Relaxed structures: V5B2Si

A uniaxial stress strained V5B2Si along [110]. Positive strain is tensile. The atoms and the rest of the lattice relaxed, so that the only stress is the imposed one.

V5B2Si (I4/mcm), +1% uniaxial strain along [110], relaxed in PBEsol (GPAW):
{"group": "Fmmm", "cell": {"a": 8.099, "b": 8.197, "c": 10.658}, "sites": [["B", "8g", 0.1156, 0, 0], ["B", "8h", 0, 0.1155, 0.5], ["Si", "8f", 0.25, 0.25, 0.25], ["V", "8e", 0.25, 0.25, 0], ["V", "16m", 0, 0.1693, 0.1369], ["V", "16n", 0.1697, 0, 0.3626]]}

V5B2Si (I4/mcm), +2% uniaxial strain along [110], relaxed in PBEsol (GPAW):
{"group": "Fmmm", "cell": {"a": 8.082, "b": 8.279, "c": 10.636}, "sites": [["B", "8g", 0.1156, 0, 0], ["B", "8h", 0, 0.1154, 0.5], ["Si", "8f", 0.25, 0.25, 0.25], ["V", "8e", 0.25, 0.25, 0], ["V", "16m", 0, 0.1691, 0.1367], ["V", "16n", 0.1699, 0, 0.3623]]}

V5B2Si (I4/mcm), +3% uniaxial strain along [110], relaxed in r2SCAN (VASP):
{"group": "Fmmm", "cell": {"a": 8.092, "b": 8.387, "c": 10.644}, "sites": [["B", "8g", 0.115, 0, 0], ["B", "8h", 0, 0.1148, 0.5], ["Si", "8f", 0.25, 0.25, 0.25], ["V", "8e", 0.25, 0.25, 0], ["V", "16m", 0, 0.1693, 0.1366], ["V", "16n", 0.1704, 0, 0.3619]]}

V5B2Si (I4/mcm), +3% uniaxial strain along [110], relaxed in PBEsol (GPAW):
{"group": "Fmmm", "cell": {"a": 8.066, "b": 8.36, "c": 10.615}, "sites": [["B", "8g", 0.1155, 0, 0], ["B", "8h", 0, 0.1153, 0.5], ["Si", "8f", 0.25, 0.25, 0.25], ["V", "8e", 0.25, 0.25, 0], ["V", "16m", 0, 0.1689, 0.1364], ["V", "16n", 0.1702, 0, 0.3621]]}

V5B2Si (I4/mcm), +3% uniaxial strain along [110], other dimensions held, relaxed in r2SCAN (VASP):
{"group": "Fmmm", "cell": {"a": 8.143, "b": 8.387, "c": 10.707}, "sites": [["B", "8g", 0.1148, 0, 0], ["B", "8h", 0, 0.1146, 0.5], ["Si", "8f", 0.25, 0.25, 0.25], ["V", "8e", 0.25, 0.25, 0], ["V", "16m", 0, 0.1696, 0.1364], ["V", "16n", 0.1704, 0, 0.3623]]}

V5B2Si (I4/mcm), +3% uniaxial strain along [110], other dimensions held, relaxed in PBEsol (GPAW):
{"group": "Fmmm", "cell": {"a": 8.116, "b": 8.36, "c": 10.682}, "sites": [["B", "8g", 0.1153, 0, 0], ["B", "8h", 0, 0.1151, 0.5], ["Si", "8f", 0.25, 0.25, 0.25], ["V", "8e", 0.25, 0.25, 0], ["V", "16m", 0, 0.1693, 0.1362], ["V", "16n", 0.1703, 0, 0.3626]]}
